Relaxed structures: GdYGe2

Films of GdYGe2 with (010) faces were cut to different thicknesses. Each has the bulk's composition, and bare surfaces. Indices refer to the conventional cell of the ordered crystal (Amm2). The in-plane lattice was held at the bulk's, and all atoms relaxed.

The (010) surface of GdYGe2 (Amm2), 4.3 Å film, spin-polarized, relaxed in PBEsol:
8
Lattice="10.6635 0 0 0 3.9197 0 0 0 15.137" pbc="T T F"
Ge 9.558 0 5.714
Gd 7.53 1.96 6.259
Y 4.138 0 6.499
Ge 0.101 1.96 6.842
Ge 5.432 1.96 8.295
Y 9.47 0 8.638
Gd 2.198 1.96 8.877
Ge 4.226 0 9.423
